Relaxed structures: InS

A uniaxial stress strained a sheet of InS in its plane, at right angles to a shortest lattice vector. Positive strain is tensile. The atoms and the rest of the lattice relaxed, so that the only stress is the imposed one.

A sheet of InS, -1.5% uniaxial strain in its plane, at right angles to a shortest lattice vector, relaxed in PBE (VASP):
4
Lattice="0 3.937 0 -3.3431 -1.9685 0 0 0 18.1642" pbc="T T F"
S -1.122 1.968 6.48
In -2.221 0 7.669
In -2.221 0 10.495
S -1.122 1.968 11.684

A sheet of InS, -0.75% uniaxial strain in its plane, at right angles to a shortest lattice vector, relaxed in PBE (VASP):
4
Lattice="0 3.9278 0 -3.3686 -1.9639 0 0 0 18.1642" pbc="T T F"
S -1.127 1.964 6.485
In -2.242 0 7.669
In -2.242 0 10.495
S -1.127 1.964 11.679

A sheet of InS, +0.75% uniaxial strain in its plane, at right angles to a shortest lattice vector, relaxed in PBE (VASP):
4
Lattice="0 3.9109 0 -3.4195 -1.9555 0 0 0 18.1642" pbc="T T F"
S -1.136 1.955 6.496
In -2.283 0 7.669
In -2.283 0 10.496
S -1.136 1.955 11.668

A sheet of InS, +1.5% uniaxial strain in its plane, at right angles to a shortest lattice vector, relaxed in PBE (VASP):
4
Lattice="0 3.9034 0 -3.445 -1.9517 0 0 0 18.1642" pbc="T T F"
S -1.141 1.952 6.502
In -2.304 0 7.668
In -2.304 0 10.496
S -1.141 1.952 11.662

A sheet of InS, +1.5% uniaxial strain in its plane, at right angles to a shortest lattice vector, other dimensions held, relaxed in PBE (VASP):
4
Lattice="0 3.9191 0 -3.445 -1.9596 0 0 0 18.1642" pbc="T T F"
S -1.143 1.96 6.506
In -2.302 0 7.668
In -2.302 0 10.496
S -1.143 1.96 11.658
